Relaxed structures: Al8NP7

In Al8NP7, every Al atom was replaced by Ga or In. Each began in the structure of Al8NP7, and the atoms and the lattice relaxed within its symmetry.

Al8NP7 (P-4m2), relaxed in r2SCAN+D4:
{"group": "P-4m2", "cell": {"a": 7.533, "c": 5.284}, "sites": [["Al", "4j", 0, 0.2569, 0.7387], ["Al", "4k", 0.2832, 0.5, 0.2135], ["N", "1b", 0.5, 0.5, 0], ["P", "1a", 0, 0, 0], ["P", "2g", 0, 0.5, 0.0061], ["P", "4i", 0.2618, 0.2618, 0.5]]}

Ga8NP7 (P-4m2), relaxed in r2SCAN:
{"group": "P-4m2", "cell": {"a": 7.553, "c": 5.308}, "sites": [["Ga", "4j", 0, 0.2559, 0.7397], ["Ga", "4k", 0.2779, 0.5, 0.2192], ["N", "1b", 0.5, 0.5, 0], ["P", "1a", 0, 0, 0], ["P", "2g", 0, 0.5, 0.0015], ["P", "4i", 0.2595, 0.2595, 0.5]]}

Ga8NP7 (P-4m2), relaxed in PBEsol:
{"group": "P-4m2", "cell": {"a": 7.537, "c": 5.295}, "sites": [["Ga", "4j", 0, 0.2561, 0.7395], ["Ga", "4k", 0.2783, 0.5, 0.2187], ["N", "1b", 0.5, 0.5, 0], ["P", "1a", 0, 0, 0], ["P", "2g", 0, 0.5, 0.0026], ["P", "4i", 0.2598, 0.2598, 0.5]]}

Ga8NP7 (P-4m2), relaxed in r2SCAN+D4:
{"group": "P-4m2", "cell": {"a": 7.524, "c": 5.287}, "sites": [["Ga", "4j", 0, 0.2559, 0.7396], ["Ga", "4k", 0.2779, 0.5, 0.219], ["N", "1b", 0.5, 0.5, 0], ["P", "1a", 0, 0, 0], ["P", "2g", 0, 0.5, 0.0019], ["P", "4i", 0.2596, 0.2596, 0.5]]}

In8NP7 (P-4m2), relaxed in PBEsol:
{"group": "P-4m2", "cell": {"a": 8.164, "c": 5.741}, "sites": [["In", "4j", 0, 0.255, 0.7401], ["In", "4k", 0.2758, 0.5, 0.2201], ["N", "1b", 0.5, 0.5, 0], ["P", "1a", 0, 0, 0], ["P", "2g", 0, 0.5, 0.0037], ["P", "4i", 0.2594, 0.2594, 0.5]]}

In8NP7 (P-4m2), relaxed in r2SCAN+D4:
{"group": "P-4m2", "cell": {"a": 8.177, "c": 5.744}, "sites": [["In", "4j", 0, 0.255, 0.7401], ["In", "4k", 0.2757, 0.5, 0.2202], ["N", "1b", 0.5, 0.5, 0], ["P", "1a", 0, 0, 0], ["P", "2g", 0, 0.5, 0.0034], ["P", "4i", 0.2594, 0.2594, 0.5]]}

Ga8NP7 (P-4m2), held on the lattice of Al8NP7, relaxed in r2SCAN:
{"group": "P-4m2", "cell": {"a": 7.556, "c": 5.301}, "sites": [["Ga", "4j", 0, 0.256, 0.7397], ["Ga", "4k", 0.2779, 0.5, 0.2192], ["N", "1b", 0.5, 0.5, 0], ["P", "1a", 0, 0, 0], ["P", "2g", 0, 0.5, 0.0016], ["P", "4i", 0.2595, 0.2595, 0.5]]}

Ga8NP7 (P-4m2), held on the lattice of Al8NP7, relaxed in PBEsol:
{"group": "P-4m2", "cell": {"a": 7.547, "c": 5.29}, "sites": [["Ga", "4j", 0, 0.2561, 0.7395], ["Ga", "4k", 0.2783, 0.5, 0.2188], ["N", "1b", 0.5, 0.5, 0], ["P", "1a", 0, 0, 0], ["P", "2g", 0, 0.5, 0.0027], ["P", "4i", 0.2598, 0.2598, 0.5]]}

Ga8NP7 (P-4m2), held on the lattice of Al8NP7, relaxed in r2SCAN+D4:
{"group": "P-4m2", "cell": {"a": 7.533, "c": 5.284}, "sites": [["Ga", "4j", 0, 0.2559, 0.7396], ["Ga", "4k", 0.2779, 0.5, 0.219], ["N", "1b", 0.5, 0.5, 0], ["P", "1a", 0, 0, 0], ["P", "2g", 0, 0.5, 0.002], ["P", "4i", 0.2596, 0.2596, 0.5]]}
